Crystal record: Cs2ZrCl6 (P-3m1)

The starting structure is a calculated one from the Alexandria database (agm002143378).

We optimised the atoms and lattice with plane-wave HSE06 in our DFT code, keeping the symmetry. For comparison we relaxed it with r2SCAN (our DFT code), r2SCAN+D3(BJ)+SOC (our DFT code) and the hybrid HSE12+SOC (our DFT code).

Computing times, on virtual CPUs of a shared AMD EPYC server
Method | k-points | One run
HSE06 (our DFT code) | 4×4×4 | 42 s on 2 CPUs
r2SCAN (our DFT code) | 4×4×4 | 27 s on 1 CPU
MS1 (VASP) | 4×4×4 | not given
r2SCAN+D3(BJ)+SOC (our DFT code) | 4×4×4 | 62 s on 2 CPUs
HSE12+SOC (our DFT code) | 3×3×3 | 2 min on 4 CPUs
HSE06+BSE (VASP) | 4×4×4 | not given
One run is the wall time to compute the 9-atom cell from scratch, at fixed geometry with those k-points, plus any analysis of its bands, orbitals and charges, which differs between methods. Semilocal runs correct the energies, forces and stresses of HSE12+SOC (our DFT code) for a coarse k-mesh, and a single run's time leaves them out. The time of a method with +BSE in its name includes its semilocal bands and screening, but not the run whose gap it borrows.

HSE12 is a refit of the screened hybrid HSE06, with more exact exchange.

data_Cs2ZrCl6
_symmetry_space_group_name_H-M 'P-3m1'
_symmetry_Int_Tables_number 164
_cell_length_a 7.416
_cell_length_b 7.416
_cell_length_c 6.229
_cell_angle_alpha 90
_cell_angle_beta 90
_cell_angle_gamma 120
loop_
_atom_site_label
_atom_site_fract_x
_atom_site_fract_y
_atom_site_fract_z
Cl1 0.1587 0.3174 0.2244
Zr1 0 0 0
Cs1 0.6667 0.3333 0.2605

Zr has 6 Cl at 2.47 Å.

Property | Method and value
Band gap (eV) | HSE06 gives 5.05, r2SCAN gives 4.07, r2SCAN+D3(BJ)+SOC gives 4.04, HSE12+SOC gives 5.48
Formation energy (eV/atom) | HSE06 gives −2.164, r2SCAN gives −2.326, r2SCAN+D3(BJ)+SOC gives −2.386
Volume per atom (Å³) | HSE06 gives 32.97, r2SCAN gives 31.41, r2SCAN+D3(BJ)+SOC gives 30.36, HSE12+SOC gives 32.75
Bulk modulus (GPa) | HSE12+SOC gives 10
Shear modulus (GPa) | HSE12+SOC gives 4
Debye temperature from elasticity (K) | HSE12+SOC gives 121
Highest TO phonon at Γ (cm⁻¹) | HSE06 gives 320, r2SCAN gives 320, HSE12+SOC gives 323

In HSE06 the gap is nearly direct. Excitons were added by the Bethe-Salpeter equation (HSE06+BSE, in VASP), on PBEsol bands moved rigidly to the gap of HSE06. In tests, such excitons' binding energies lay up to 35% above those of published calculations. The ions are held still. In a polar crystal their screening weakens the real binding, at times severalfold if it is well under 1 eV. The equation's k-mesh and limited bands can put its refractive index 5% off, or 10% near the absorption edge. HSE06's gap is often 1 to 3 eV too narrow in a wide-gap crystal, and about 1 eV in a thin film, which puts the excitons too low by as much, and an index up to 15% too high. In HSE06+BSE, the lowest direct exciton's binding energy is 2.02 eV, the lowest bright exciton's energy is 3.59 eV and the mean refractive index at 589 nm is 1.89. The binding energy counts from the smallest direct gap, and that exciton is dark or weak.

A sample of this composition has been made, with a cell that fits Fm-3m (Mykhaylyk et al., 2022).

At 0 K, HSE06 finds no imaginary vibration at the zone centre.